Relaxed structures: PtNi5GeSi5

One point defect at a time was put into PtNi5GeSi5: Pt-on-Ni antisite (next to 1 Ge and 5 Si); B interstitial. The perfect cell has 24 atoms. Its lattice was held, and the atoms relaxed.

PtNi5GeSi5 (Pm), relaxed in r2SCAN+rVV10:
{"group": "Pm", "cell": {"a": 5.636, "b": 3.316, "c": 7.783, "beta": 94.3}, "sites": [["Ge", "1a", 0.4257, 0, 0.2671], ["Ni", "1a", 0.1262, 0, 0.4652], ["Ni", "1a", 0.4371, 0, 0.777], ["Ni", "1a", 0.7655, 0, 0.1027], ["Ni", "1b", 0.0666, 0.5, 0.7315], ["Ni", "1b", 0.3757, 0.5, 0.0309], ["Pt", "1b", 0.7472, 0.5, 0.3954], ["Si", "1a", 0.0949, 0, 0.9442], ["Si", "1a", 0.7861, 0, 0.6308], ["Si", "1b", 0.0591, 0.5, 0.2076], ["Si", "1b", 0.3955, 0.5, 0.5635], ["Si", "1b", 0.7204, 0.5, 0.8841]]}

A neutral Pt-on-Ni antisite (next to 1 Ge and 5 Si) in PtNi5GeSi5 (Pm), 24-atom cell, relaxed in r2SCAN:
24
Lattice="5.6462 3.3238 -0.1811 -5.6462 3.3238 0.1811 -0.3169 3.3238 7.7992" pbc="T T T"
Si 5.109 3.324 0.256
Si -0.618 3.324 0.528
Si 1.568 1.594 0.905
Si 1.568 5.054 0.905
Ni 3.113 3.324 1.641
Ni -2.517 3.324 1.883
Ni -0.456 1.632 2.109
Ni -0.456 5.016 2.109
Si 1.078 3.324 2.792
Si 1.096 6.648 2.891
Si 3.273 4.95 3.296
Si -2.373 5.021 3.477
Ni -0.902 3.324 4.143
Ni -0.881 6.648 4.192
Pt 1.23 4.927 4.637
Pt -4.417 5.045 4.818
Ge 3.023 6.648 5.532
Ge -2.614 6.648 5.821
Si -0.622 4.943 6.14
Si -0.622 8.352 6.14
Pt 1.035 6.648 6.965
Ni -4.609 6.648 7.131
Ni -2.404 4.992 7.64
Ni -2.404 8.303 7.64

A neutral Pt-on-Ni antisite (next to 1 Ge and 5 Si) in PtNi5GeSi5 (Pm), 24-atom cell, relaxed in PBEsol:
24
Lattice="5.6495 3.309 -0.1954 -5.6495 3.309 0.1954 -0.3375 3.309 7.7812" pbc="T T T"
Si 5.1 3.309 0.239
Si -0.624 3.309 0.527
Si 1.564 1.582 0.893
Si 1.564 5.036 0.893
Ni 3.105 3.309 1.62
Ni -2.518 3.309 1.889
Ni -0.462 1.618 2.11
Ni -0.462 5 2.11
Si 1.071 3.309 2.78
Si 1.097 6.618 2.891
Si 3.274 4.921 3.285
Si -2.375 5.006 3.48
Ni -0.907 3.309 4.138
Ni -0.875 6.618 4.201
Pt 1.221 4.899 4.63
Pt -4.429 5.028 4.826
Ge 3.003 6.618 5.503
Ge -2.633 6.618 5.813
Si -0.64 4.92 6.121
Si -0.64 8.316 6.121
Pt 1.017 6.618 6.941
Ni -4.633 6.618 7.12
Ni -2.435 4.97 7.623
Ni -2.435 8.266 7.623

A neutral Pt-on-Ni antisite (next to 1 Ge and 5 Si) in PtNi5GeSi5 (Pm), 24-atom cell, relaxed in r2SCAN+rVV10:
24
Lattice="5.6326 3.3165 -0.1871 -5.6326 3.3165 0.1871 -0.3252 3.3165 7.7761" pbc="T T T"
Si 5.095 3.316 0.248
Si -0.616 3.316 0.526
Si 1.562 1.589 0.901
Si 1.562 5.044 0.901
Ni 3.105 3.316 1.628
Ni -2.511 3.316 1.879
Ni -0.459 1.627 2.107
Ni -0.459 5.006 2.107
Si 1.073 3.316 2.78
Si 1.092 6.633 2.881
Si 3.262 4.938 3.283
Si -2.371 5.011 3.47
Ni -0.901 3.316 4.133
Ni -0.879 6.633 4.184
Pt 1.221 4.915 4.625
Pt -4.411 5.034 4.812
Ge 3.01 6.633 5.511
Ge -2.614 6.633 5.806
Si -0.63 4.932 6.121
Si -0.63 8.334 6.121
Pt 1.027 6.633 6.941
Ni -4.604 6.633 7.112
Ni -2.412 4.982 7.618
Ni -2.412 8.284 7.618

A neutral B interstitial in PtNi5GeSi5 (Pm), 24-atom cell, relaxed in r2SCAN:
25
Lattice="5.6462 3.3238 -0.1811 -5.6462 3.3238 0.1811 -0.3169 3.3238 7.7992" pbc="T T T"
Si 5.089 3.319 0.264
Si -0.557 3.196 0.445
Si 1.534 4.919 0.832
Si 1.523 1.595 0.883
Ni 3.06 3.287 1.57
Ni -2.587 3.228 1.751
Ni -0.478 4.919 1.999
Ni -0.477 1.595 2.142
Si 1.073 3.293 2.81
Si 1.073 6.546 2.81
Si 3.173 4.919 3.172
Si -2.504 4.919 3.308
Ni -0.91 3.485 4.066
Ni -0.91 6.354 4.066
B 4.74 4.919 4.428
Pt 1.295 4.919 4.687
Pt -4.393 4.919 4.827
Ge 3.051 6.587 5.601
Ge -2.595 6.575 5.782
Si -0.57 4.919 6.172
Si -0.393 8.243 6.532
Ni 1.1 6.529 7.009
Ni -4.547 6.634 7.19
Ni -2.422 4.919 7.623
Ni -2.397 8.243 7.644

A neutral B interstitial in PtNi5GeSi5 (Pm), 24-atom cell, relaxed in PBEsol:
25
Lattice="5.6495 3.309 -0.1954 -5.6495 3.309 0.1954 -0.3375 3.309 7.7812" pbc="T T T"
Si 5.071 3.296 0.252
Si -0.578 3.19 0.447
Si 1.509 4.897 0.821
Si 1.497 1.588 0.869
Ni 3.033 3.259 1.541
Ni -2.617 3.227 1.737
Ni -0.491 4.897 2.002
Ni -0.505 1.588 2.162
Si 1.067 3.268 2.824
Si 1.067 6.527 2.824
Si 3.151 4.897 3.146
Si -2.5 4.897 3.32
Ni -0.88 3.516 4.109
Ni -0.88 6.278 4.109
B 4.801 4.897 4.261
Pt 1.326 4.897 4.705
Pt -4.371 4.897 4.875
Ge 3.053 6.557 5.586
Ge -2.596 6.546 5.782
Si -0.574 4.897 6.17
Si -0.457 8.206 6.439
Ni 1.067 6.515 6.987
Ni -4.583 6.589 7.183
Ni -2.461 4.897 7.617
Ni -2.436 8.206 7.608

A neutral B interstitial in PtNi5GeSi5 (Pm), 24-atom cell, relaxed in r2SCAN+rVV10:
25
Lattice="5.6326 3.3165 -0.1871 -5.6326 3.3165 0.1871 -0.3252 3.3165 7.7761" pbc="T T T"
Si 5.075 3.313 0.257
Si -0.558 3.187 0.444
Si 1.525 4.908 0.827
Si 1.513 1.592 0.878
Ni 3.05 3.277 1.557
Ni -2.582 3.223 1.744
Ni -0.483 4.908 1.994
Ni -0.483 1.592 2.144
Si 1.068 3.285 2.802
Si 1.068 6.532 2.802
Si 3.156 4.908 3.154
Si -2.501 4.908 3.303
Ni -0.905 3.484 4.061
Ni -0.905 6.333 4.061
B 4.726 4.908 4.396
Pt 1.293 4.908 4.679
Pt -4.383 4.908 4.827
Ge 3.042 6.571 5.582
Ge -2.591 6.562 5.769
Si -0.576 4.908 6.155
Si -0.405 8.225 6.508
Ni 1.09 6.515 6.984
Ni -4.543 6.618 7.171
Ni -2.432 4.908 7.601
Ni -2.406 8.225 7.62
